Computed properties of Ni3CoPt2 (Pm)

Ni3CoPt2 was modelled from NiPt (P2/m) by replacing 33.3% of the Pt by Co in an ordered pattern.

How was it computed?
Structure relaxed by r2SCAN in our DFT code. Also run on that structure: the hybrid HSE06 (our DFT code). Relaxed separately: PBEsol (our DFT code) and the machine-learned potential PET-OMat-S.

Computing times, on virtual CPUs of a shared AMD EPYC server
Method | k-points | One run
r2SCAN (our DFT code) | 5×12×4 | 4.7 min on 2 CPUs
r2SCAN (VASP) | 5×12×4 | not given
PBEsol (our DFT code) | 5×12×4 | 2.7 min on 2 CPUs
HSE06 (our DFT code) | 5×11×4 | 4.9 min on 16 CPUs
PET-OMat-S | n/a | under 1 s on 1 CPU
One run is the wall time to compute the 12-atom cell from scratch, at fixed geometry with those k-points, plus any analysis of its bands, orbitals and charges, which differs between methods.

r2SCAN tends to overstate a metal's moments. HSE06 tends to make a metal's bands too wide and its moments too large, so a GGA is often nearer to measurement. The density of states is a broadened average over interpolated bands, and can be 20% or more from the value at the Fermi level itself. The spins were started parallel, and another order may lie lower. A review of the runs doubts the formation energy from HSE06 (our DFT code), as the run may have ended in a false, metastable or unconverged electronic or spin state.

Where are the atoms?
The crystal is monoclinic (Pm). Its primitive cell in extended XYZ format, in Å:
12
Lattice="-0.1243 0 -6.343 0 2.6446 0 8.8963 0 -0.0823" pbc="T T T"
Ni 0.026 0 -0.047
Ni 4.358 0 -6.353
Ni 2.923 0 -2.184
Ni 5.845 0 -4.289
Ni 0.608 1.322 -2.103
Ni 8.006 1.322 -4.22
Co 7.41 0 -2.209
Co 3.646 1.322 -4.288
Pt 1.346 0 -4.154
Pt 2.253 1.322 -0.087
Pt 6.62 1.322 -6.348
Pt 5.143 1.322 -2.228

What does the calculation predict?
Property | r2SCAN | HSE06 | PBEsol | PET-OMat-S
Formation energy (eV/atom) | −0.076 | n/a | −0.040 | −0.056
Spin moment per atom (μB) | 0.84 | 0.95 | 0.74 | n/a
Volume per atom (Å³) | 12.44 | n/a | 12.15 | 12.59
Bulk modulus (GPa) | n/a | n/a | n/a | 199
Density of states within 0.4 eV of E_F (states/eV per atom) | 0.92 | 0.27 | 1.33 | n/a

It has no band gap in r2SCAN. It has none in HSE06 either.

What is known of its stability?
At 0 K, PET-OMat-S finds no imaginary vibration in a supercell of 48 atoms. Its r2SCAN energy of mixing from NiPt and NiCo in the P2/m structure is −4 meV/atom.